Crystal record: Sc2Pt8GaSb (R3m)

Sc2Pt8GaSb was modelled from Lu2Pt8GaSb (R3m; itself made from LuNi4Sn by substitution) by replacing Lu by Sc.

How was it computed?
Structure relaxed by PBEsol in the program VASP. Also run on that structure: r2SCAN+rVV10 (VASP). Relaxed separately: the machine-learned potential MACE-MPA-0.

Computing times, on virtual CPUs of a shared server
Method | k-points | One run
PBEsol (VASP) | 7×7×7 | 1.8 min on 8 CPUs
r2SCAN+rVV10 (VASP) | 7×7×7 | 3.2 min on 12 CPUs
MACE-MPA-0 | n/a | under 1 s on 1 CPU
One run is the wall time to compute the 12-atom cell from scratch, at fixed geometry with those k-points, plus any analysis of its bands, orbitals and charges, which differs between methods.

A machine-learned potential finds that this structure, once disturbed, distorts and gains at least 104 meV per atom. The density of states is a broadened average over interpolated bands, and can be 20% or more from the value at the Fermi level itself.

What does the calculation predict?
Property | Method and value
Formation energy (eV/atom) | PBEsol gives −0.593, MACE-MPA-0 gives −0.590
Volume per atom (Å³) | PBEsol gives 17.36, MACE-MPA-0 gives 17.91
Density of states within 0.4 eV of E_F (states/eV per atom) | PBEsol gives 0.46, r2SCAN+rVV10 gives 0.42

It has no band gap in PBEsol, and the states at the Fermi level are mainly Pt d.

What is known of its stability?
At 0 K, MACE-MPA-0 finds it unstable, with imaginary vibration at the zone centre (down to 79i cm⁻¹).

Where are the atoms?
Trigonal, R3m (No. 160, hexagonal axes), with a = 5.260 Å, c = 26.087 Å
Ga 3a (0, 0, 0.8560)
Sb 3a (0, 0, 0.3909)
Sc 3a (0, 0, 0.9887), 3a (0, 0, 0.5129)
Pt 9b (0.1662, 0.3323, 0.2708), 3a (0, 0, 0.1887), 9b (0.3321, 0.1660, 0.1045), 3a (0, 0, 0.6867)